Eu7Co4InGa12 (P4/m)

The starting structure is that of Ho7Co4InGe12 (P4/m), with Ho replaced by Eu, and Ge replaced by Ga.

Method
VASP relaxed the atoms and the lattice in PBE+U, with PBE PAW potentials (Co, Ga_d, In_d, Eu), a 520 eV cutoff, Gaussian smearing of 0.1 eV, U = 6 eV on Eu f and 3×3×6 k-points along the computed cell's own vectors. The spins are collinear and spin–orbit coupling is left out, so no moment has an orbital part. An atom's moment is the part within a sphere round it, so the atoms' moments needn't add up to the cell's. In a test, a search of spin orders like the one below ended with antiparallel spins for three in four known antiferromagnets, and with parallel ones for seven in eight ferromagnets.

Computing times, on virtual CPUs of a shared server
Method | k-points | Work | Runs | Total CPU time
PBE+U (VASP) | 3×3×6 | 1 cell of 24 atoms, relaxed | 5 | 100 h
A total includes any relaxation, mostly from another method's geometry, and further runs for band edges, spin states, other properties or references, whose cells and meshes can differ.

The PBE+U formation energy is against the pure elements, each relaxed by the same method, and has no fitted corrections. In a test on known compounds, such values lay typically 0.05 eV per atom from measured enthalpies, and over 0.18 in one case of ten. It doesn't show whether the crystal is stable against other compounds.

Results
Net spin moment of the 24-atom cell: PBE+U gives 50.56 μB
Formation energy: PBE+U gives −0.330 eV/atom
Volume: PBE+U gives 22.01 Å³ per atom

In PBE+U the state given has antiparallel spins that don't cancel, and no gap or one of under 0.1 eV. Its spins started with sizes of 2.5 μB on Co and 7 μB on Eu. The crystal was first relaxed from a start with the spin of Eu opposed to those of the 3d metals, and one other pattern of signs was then tried at that geometry. The first state is the one given. The other had parallel spins, with a net moment of 52.48 μB for this cell, and lay within 1 meV per atom of Eu of it, above or below. So small a difference leaves the true order open. The relaxation kept the symmetry of the atoms and their starting spins. Any distortions of under 0.02 Å were then averaged out.

Structure
The crystal is tetragonal (P4/m). Its 24-atom cell in extended XYZ format, in Å:
24
Lattice="10.8399 0 0 0 10.8399 0 0 0 4.4947" pbc="T T T"
Co 1.218 3.006 0
Co 7.834 1.218 0
Co 9.622 7.834 0
Co 3.006 9.622 0
Ga 5.179 8.606 0
Ga 8.606 5.661 0
Ga 5.661 2.233 0
Ga 0.668 2.181 2.247
Ga 9.649 2.916 0
Ga 7.923 9.649 0
Ga 10.172 8.659 2.247
Ga 8.659 0.668 2.247
Ga 1.191 7.923 0
Ga 2.181 10.172 2.247
Ga 2.916 1.191 0
Ga 2.233 5.179 0
In 5.42 5.42 0
Eu 7.282 7.398 2.247
Eu 3.442 7.282 2.247
Eu 0 0 0
Eu 3.558 3.442 2.247
Eu 0 5.42 2.247
Eu 7.398 3.558 2.247
Eu 5.42 0 2.247

Spin moments in μB, in the same order of atoms:
PBE+U: −0.24 −0.24 −0.24 −0.24 0.06 0.06 0.06 0.00 0.02 0.02 0.00 0.00 0.02 0.00 0.02 0.06 0.02 6.76 6.76 6.68 6.76 6.76 6.76 6.76